Relaxed structures: BaMgAg

The outermost plane of Ba on both faces of a (001) film of BaMgAg was replaced by Ca, Sr or Eu. The film has 12 atoms in its cell. They relaxed, at the in-plane lattice that an earlier step gave it.

A (001) film of BaMgAg, about 9 Å thick (on the ordered crystal's own axes), relaxed in PBEsol:
12
Lattice="7.9587 0 0 0 4.8518 0 0 0 20.7141" pbc="T T F"
Ba 3.877 3.639 6.308
Ag 6.186 1.213 7.309
Mg 1.047 1.213 7.539
Mg 6.914 3.639 8.444
Ag 1.746 3.639 8.967
Ba 4.105 1.213 9.742
Ba 0.126 1.213 10.972
Ag 5.726 3.639 11.747
Mg 2.935 3.639 12.27
Mg 5.027 1.213 13.175
Ag 2.206 1.213 13.405
Ba 7.857 3.639 14.406

A (001) film of BaMgAg, about 9 Å thick (on the ordered crystal's own axes), with Ca for the outermost Ba, relaxed in PBEsol:
12
Lattice="7.9587 0 0 0 4.8518 0 0 0 21.0958" pbc="T T F"
Ca 3.936 3.639 6.889
Ag 6.093 1.213 7.495
Mg 1.086 1.213 7.685
Mg 6.92 3.639 8.544
Ag 1.746 3.639 9.054
Ba 4.094 1.213 9.996
Ba 0.115 1.213 11.1
Ag 5.726 3.639 12.042
Mg 2.94 3.639 12.552
Mg 5.065 1.213 13.411
Ag 2.114 1.213 13.6
Ca 7.915 3.639 14.207

A (001) film of BaMgAg, about 9 Å thick (on the ordered crystal's own axes), with Sr for the outermost Ba, relaxed in PBEsol:
12
Lattice="7.9587 0 0 0 4.8518 0 0 0 21.0958" pbc="T T F"
Sr 3.902 3.639 6.676
Ag 6.158 1.213 7.496
Mg 1.062 1.213 7.714
Mg 6.91 3.639 8.611
Ag 1.742 3.639 9.121
Ba 4.102 1.213 9.958
Ba 0.122 1.213 11.137
Ag 5.721 3.639 11.975
Mg 2.931 3.639 12.485
Mg 5.042 1.213 13.381
Ag 2.179 1.213 13.599
Sr 7.881 3.639 14.42

A (001) film of BaMgAg, about 9 Å thick (on the ordered crystal's own axes), with Eu for the outermost Ba, spin-polarized, relaxed in PBEsol:
12
Lattice="7.9587 0 0 0 4.8518 0 0 0 21.0958" pbc="T T F"
Eu 3.908 3.639 6.793
Ag 6.118 1.213 7.504
Mg 1.079 1.213 7.699
Mg 6.92 3.639 8.584
Ag 1.754 3.639 9.101
Ba 4.096 1.213 9.984
Ba 0.117 1.213 11.112
Ag 5.733 3.639 11.994
Mg 2.941 3.639 12.512
Mg 5.058 1.213 13.397
Ag 2.139 1.213 13.592
Eu 7.888 3.639 14.303
